Relaxed structures: Pt2SSe2Te

Films of Pt2SSe2Te with (010) faces were cut to different thicknesses. Each has the bulk's composition, and bare surfaces. Indices refer to the conventional cell of the ordered crystal (Cm). The in-plane lattice was held at the bulk's, and all atoms relaxed.

The (010) surface of Pt2SSe2Te (Cm), 3.8 Å film, relaxed in PBEsol:
12
Lattice="9.9844 -0.0039 0 -0.11 6.5434 0 0 0 14.896" pbc="T T F"
Te 8.551 1.549 5.818
Se 3.384 1.582 6.538
S 6.403 4.961 7.074
Pt 9.897 3.21 7.364
Pt 4.882 3.355 7.364
Se 1.498 4.959 7.443
Pt 9.929 0.081 7.532
Se 6.546 1.686 7.453
Pt 4.85 6.484 7.532
S 1.466 1.691 7.822
Se 8.321 4.852 8.358
Te 3.504 4.823 9.078

The (010) surface of Pt2SSe2Te (Cm), 5.7 Å film, relaxed in PBEsol:
18
Lattice="9.9844 -0.0039 0 -0.11 6.5434 0 0 0 16.792" pbc="T T F"
Te 8.508 1.197 6.514
Se 1.253 5.371 6.644
Pt 5.047 3.282 6.688
Se 3.769 1.283 6.752
Pt -0.023 3.303 6.836
S 6.198 5.23 6.761
Pt 9.956 0.002 8.396
Se 6.559 2.003 8.396
S 1.172 2.083 8.396
Te 3.344 4.447 8.396
Se 8.361 4.501 8.396
Pt 4.981 6.487 8.396
Se 3.769 1.283 10.04
Pt -0.023 3.303 9.956
S 6.198 5.23 10.031
Pt 5.047 3.282 10.104
Se 1.253 5.371 10.148
Te 8.508 1.197 10.278

The (010) surface of Pt2SSe2Te (Cm), 7.6 Å film, relaxed in PBEsol:
24
Lattice="9.9844 -0.0039 0 -0.11 6.5434 0 0 0 18.6879" pbc="T T F"
Se 4.35 1.201 6.222
Se 0.5 5.625 6.349
Te 8.618 1.105 6.56
Pt 5.441 3.302 6.627
S 6.226 5.421 6.564
Pt 9.915 3.356 7.018
Te 3.481 4.329 8.021
Pt 4.961 6.5 8.258
Se 6.424 2.05 8.526
S 1.001 2.021 8.583
Pt 9.703 6.504 8.623
Se 8.5 4.363 8.761
Se 3.563 1.093 9.927
Pt 4.766 3.234 10.065
S 5.938 5.291 10.105
Se 1.377 5.324 10.162
Pt 0.024 3.231 10.43
Te 8.528 1.055 10.667
Pt 4.977 0.086 11.67
Pt 0.504 0.032 12.061
S 1.289 2.152 12.124
Te 3.571 4.379 12.128
Se 5.547 2.351 12.339
Se 9.288 4.471 12.466
